Trigonal Y2Cr12Sb7 from first principles

The starting structure is that of Ho2Rh12As7 (P-3), with Rh replaced by Cr, As replaced by Sb, and Ho replaced by Y.

VASP relaxed the atoms and the lattice in PBE, with PBE PAW potentials (Cr_pv, Y_sv, Sb), a 520 eV cutoff, Gaussian smearing of 0.1 eV and 3×3×7 k-points along the computed cell's own vectors. The spins are collinear and spin–orbit coupling is left out, so no moment has an orbital part. An atom's moment is the part within a sphere round it, so the atoms' moments needn't add up to the cell's. In a test, such moments on V to Ni lay typically 0.2 to 0.4 μB from measured ordered moments. In a test, a search of spin orders like the one below ended with antiparallel spins for three in four known antiferromagnets, and with parallel ones for seven in eight ferromagnets.

Computing times, on virtual CPUs of a shared server
Method | k-points | Work | Runs | Total CPU time
PBE (VASP) | 3×3×7 | 1 cell of 21 atoms, relaxed | 19 | 25 h
A total includes any relaxation, mostly from another method's geometry, and further runs for band edges, spin states, other properties or references, whose cells and meshes can differ.

A machine-learned potential finds that the relaxed structure, once disturbed, distorts and gains about 67 meV per atom or more. The PBE formation energy is against the pure elements, each relaxed by the same method, and has no fitted corrections. In a test on known compounds, such values lay typically 0.05 eV per atom from measured enthalpies, and over 0.18 in one case of ten.

The crystal is trigonal (P3). Its 21-atom cell in extended XYZ format, in Å:
21
Lattice="10.5768 0 0 -5.2884 9.1598 0 0 0 4.1336" pbc="T T T"
Cr 2.414 3.595 0.84
Cr 7.195 5.271 0.84
Cr 6.256 0.293 0.84
Cr 2.768 5.359 3.223
Cr -2.031 4.083 3.223
Cr -0.737 8.877 3.223
Cr -3.471 8.292 0.812
Cr 3.628 8.02 0.812
Cr -0.157 2.008 0.812
Cr 8.15 1.012 3.243
Cr 2.09 1.596 3.243
Cr 5.625 6.552 3.243
Y 0 6.107 0.859
Y 5.288 3.053 3.196
Sb 0 0 2.874
Sb 3.732 1.22 1.149
Sb 4.479 5.318 1.149
Sb 7.654 2.622 1.149
Sb 1.704 7.799 2.889
Sb 0.614 3.785 2.889
Sb -2.318 6.736 2.889

Spin moments in μB, in the same order of atoms:
PBE: 2.64 2.64 2.64 −2.87 −2.87 −2.87 3.28 3.28 3.28 −2.84 −2.84 −2.84 −0.02 −0.12 −0.02 0.01 0.01 0.01 −0.01 −0.01 −0.01

Property | Method and value
Net spin moment of the 21-atom cell | PBE gives 0.34 μB
Formation energy | PBE gives 0.077 eV/atom
Volume | PBE gives 19.07 Å³ per atom

In PBE the state given has antiparallel spins that don't cancel, and no gap or one of under 0.1 eV. Its spins started with sizes of 3 μB on Cr. The crystal was first relaxed from a start with parallel spins, and two other patterns of signs were then tried at that geometry. The lower lay 187 meV per atom of Cr below the first state, so it was relaxed in its turn and is the one given. The first had parallel spins, with a net moment of 30.67 μB for this cell. An order that wasn't tried may lie lower. The relaxation kept the symmetry of the atoms and their starting spins. Any distortions of under 0.02 Å were then averaged out. The crystal started in the space group P-3 and ended in P3. That change may belong to this one state at 0 K, and need not be seen in a sample.

As the formation energy is positive, the crystal is unstable against its elements in this method.